Relaxed structures: CaAg2

Biaxial strain was applied to CaAg2 in the (001) plane. Positive strain is tensile. The atoms and the rest of the lattice relaxed, so that the only stress is the imposed one.

CaAg2 (Imma), relaxed in r2SCAN (VASP):
{"group": "Imma", "cell": {"a": 4.682, "b": 7.294, "c": 8.12}, "sites": [["Ag", "8h", 0, 0.0521, 0.3378], ["Ca", "4e", 0, 0.25, 0.9533]]}

CaAg2 (Imma), relaxed in PBEsol (VASP):
{"group": "Imma", "cell": {"a": 4.638, "b": 7.176, "c": 8.045}, "sites": [["Ag", "8h", 0, 0.0521, 0.3379], ["Ca", "4e", 0, 0.25, 0.9536]]}

CaAg2 (Imma), -2% biaxial strain in the (001) plane, relaxed in r2SCAN (VASP):
{"group": "Imma", "cell": {"a": 4.588, "b": 7.147, "c": 8.306}, "sites": [["Ag", "8h", 0, 0.0498, 0.34], ["Ca", "4e", 0, 0.25, 0.9517]]}

CaAg2 (Imma), -2% biaxial strain in the (001) plane, relaxed in PBEsol (VASP):
{"group": "Imma", "cell": {"a": 4.545, "b": 7.032, "c": 8.227}, "sites": [["Ag", "8h", 0, 0.0497, 0.34], ["Ca", "4e", 0, 0.25, 0.9523]]}

CaAg2 (Imma), -1% biaxial strain in the (001) plane, relaxed in r2SCAN (VASP):
{"group": "Imma", "cell": {"a": 4.635, "b": 7.22, "c": 8.211}, "sites": [["Ag", "8h", 0, 0.051, 0.3389], ["Ca", "4e", 0, 0.25, 0.9526]]}

CaAg2 (Imma), -1% biaxial strain in the (001) plane, relaxed in PBEsol (VASP):
{"group": "Imma", "cell": {"a": 4.591, "b": 7.104, "c": 8.134}, "sites": [["Ag", "8h", 0, 0.0509, 0.3389], ["Ca", "4e", 0, 0.25, 0.953]]}

CaAg2 (Imma), +1% biaxial strain in the (001) plane, relaxed in r2SCAN (VASP):
{"group": "Imma", "cell": {"a": 4.729, "b": 7.366, "c": 8.034}, "sites": [["Ag", "8h", 0, 0.0532, 0.3367], ["Ca", "4e", 0, 0.25, 0.954]]}

CaAg2 (Imma), +1% biaxial strain in the (001) plane, relaxed in PBEsol (VASP):
{"group": "Imma", "cell": {"a": 4.684, "b": 7.248, "c": 7.959}, "sites": [["Ag", "8h", 0, 0.0534, 0.3368], ["Ca", "4e", 0, 0.25, 0.9541]]}

CaAg2 (Imma), +2% biaxial strain in the (001) plane, relaxed in r2SCAN (VASP):
{"group": "Imma", "cell": {"a": 4.776, "b": 7.439, "c": 7.949}, "sites": [["Ag", "8h", 0, 0.0543, 0.3356], ["Ca", "4e", 0, 0.25, 0.9545]]}

CaAg2 (Imma), +2% biaxial strain in the (001) plane, relaxed in PBEsol (VASP):
{"group": "Imma", "cell": {"a": 4.731, "b": 7.319, "c": 7.874}, "sites": [["Ag", "8h", 0, 0.0547, 0.3357], ["Ca", "4e", 0, 0.25, 0.9545]]}

CaAg2 (Imma), +2% biaxial strain in the (001) plane, other dimensions held, relaxed in r2SCAN (VASP):
{"group": "Imma", "cell": {"a": 4.776, "b": 7.439, "c": 8.121}, "sites": [["Ag", "8h", 0, 0.053, 0.3366], ["Ca", "4e", 0, 0.25, 0.9551]]}

CaAg2 (Imma), +2% biaxial strain in the (001) plane, other dimensions held, relaxed in PBEsol (VASP):
{"group": "Imma", "cell": {"a": 4.731, "b": 7.319, "c": 8.045}, "sites": [["Ag", "8h", 0, 0.0535, 0.3367], ["Ca", "4e", 0, 0.25, 0.9551]]}
